Relaxed structures: LaCoO3

Biaxial strain was applied to LaCoO3 in the (0001) plane. Positive strain is tensile. The atoms and the rest of the lattice relaxed, so that the only stress is the imposed one.

LaCoO3 (R-3c), relaxed in MS2 (VASP):
{"group": "R-3c", "cell": {"a": 5.414, "c": 12.942}, "sites": [["Co", "6b", 0, 0, 0], ["La", "6a", 0, 0, 0.25], ["O", "18e", 0, 0.443, 0.75]]}

LaCoO3 (R-3c), -1% biaxial strain in the (0001) plane, relaxed in r2SCAN (VASP):
{"group": "R-3c", "cell": {"a": 5.374, "c": 13.068}, "sites": [["Co", "6b", 0, 0, 0], ["La", "6a", 0, 0, 0.25], ["O", "18e", 0, 0.4461, 0.75]]}

LaCoO3 (R-3c), -1% biaxial strain in the (0001) plane, relaxed in PBEsol (VASP):
{"group": "R-3c", "cell": {"a": 5.349, "c": 12.928}, "sites": [["Co", "6b", 0, 0, 0], ["La", "6a", 0, 0, 0.25], ["O", "18e", 0, 0.4443, 0.75]]}

LaCoO3 (R-3c), -1% biaxial strain in the (0001) plane, relaxed in MS2 (VASP):
{"group": "R-3c", "cell": {"a": 5.36, "c": 13.044}, "sites": [["Co", "6b", 0, 0, 0], ["La", "6a", 0, 0, 0.25], ["O", "18e", 0, 0.4461, 0.75]]}

LaCoO3 (R-3c), -0.5% biaxial strain in the (0001) plane, relaxed in r2SCAN (VASP):
{"group": "R-3c", "cell": {"a": 5.401, "c": 13.015}, "sites": [["Co", "6b", 0, 0, 0], ["La", "6a", 0, 0, 0.25], ["O", "18e", 0, 0.4446, 0.75]]}

LaCoO3 (R-3c), -0.5% biaxial strain in the (0001) plane, relaxed in PBEsol (VASP):
{"group": "R-3c", "cell": {"a": 5.376, "c": 12.869}, "sites": [["Co", "6b", 0, 0, 0], ["La", "6a", 0, 0, 0.25], ["O", "18e", 0, 0.4427, 0.75]]}

LaCoO3 (R-3c), -0.5% biaxial strain in the (0001) plane, relaxed in MS2 (VASP):
{"group": "R-3c", "cell": {"a": 5.387, "c": 12.992}, "sites": [["Co", "6b", 0, 0, 0], ["La", "6a", 0, 0, 0.25], ["O", "18e", 0, 0.4445, 0.75]]}

LaCoO3 (R-3c), +0.5% biaxial strain in the (0001) plane, relaxed in r2SCAN (VASP):
{"group": "R-3c", "cell": {"a": 5.455, "c": 12.912}, "sites": [["Co", "6b", 0, 0, 0], ["La", "6a", 0, 0, 0.25], ["O", "18e", 0, 0.4416, 0.75]]}

LaCoO3 (R-3c), +0.5% biaxial strain in the (0001) plane, relaxed in PBEsol (VASP):
{"group": "R-3c", "cell": {"a": 5.43, "c": 12.755}, "sites": [["Co", "6b", 0, 0, 0], ["La", "6a", 0, 0, 0.25], ["O", "18e", 0, 0.4396, 0.75]]}

LaCoO3 (R-3c), +0.5% biaxial strain in the (0001) plane, relaxed in MS2 (VASP):
{"group": "R-3c", "cell": {"a": 5.441, "c": 12.893}, "sites": [["Co", "6b", 0, 0, 0], ["La", "6a", 0, 0, 0.25], ["O", "18e", 0, 0.4415, 0.75]]}

LaCoO3 (R-3c), +1% biaxial strain in the (0001) plane, relaxed in r2SCAN (VASP):
{"group": "R-3c", "cell": {"a": 5.483, "c": 12.862}, "sites": [["Co", "6b", 0, 0, 0], ["La", "6a", 0, 0, 0.25], ["O", "18e", 0, 0.4402, 0.75]]}

LaCoO3 (R-3c), +1% biaxial strain in the (0001) plane, relaxed in PBEsol (VASP):
{"group": "R-3c", "cell": {"a": 5.457, "c": 12.699}, "sites": [["Co", "6b", 0, 0, 0], ["La", "6a", 0, 0, 0.25], ["O", "18e", 0, 0.4382, 0.75]]}

LaCoO3 (R-3c), +1% biaxial strain in the (0001) plane, relaxed in MS2 (VASP):
{"group": "R-3c", "cell": {"a": 5.468, "c": 12.846}, "sites": [["Co", "6b", 0, 0, 0], ["La", "6a", 0, 0, 0.25], ["O", "18e", 0, 0.4401, 0.75]]}

LaCoO3 (R-3c), +1% biaxial strain in the (0001) plane, other dimensions held, relaxed in r2SCAN (VASP):
{"group": "R-3c", "cell": {"a": 5.483, "c": 12.963}, "sites": [["Co", "6b", 0, 0, 0], ["La", "6a", 0, 0, 0.25], ["O", "18e", 0, 0.4403, 0.75]]}

LaCoO3 (R-3c), +1% biaxial strain in the (0001) plane, other dimensions held, relaxed in PBEsol (VASP):
{"group": "R-3c", "cell": {"a": 5.457, "c": 12.811}, "sites": [["Co", "6b", 0, 0, 0], ["La", "6a", 0, 0, 0.25], ["O", "18e", 0, 0.4384, 0.75]]}

LaCoO3 (R-3c), +1% biaxial strain in the (0001) plane, other dimensions held, relaxed in MS2 (VASP):
{"group": "R-3c", "cell": {"a": 5.468, "c": 12.942}, "sites": [["Co", "6b", 0, 0, 0], ["La", "6a", 0, 0, 0.25], ["O", "18e", 0, 0.4402, 0.75]]}
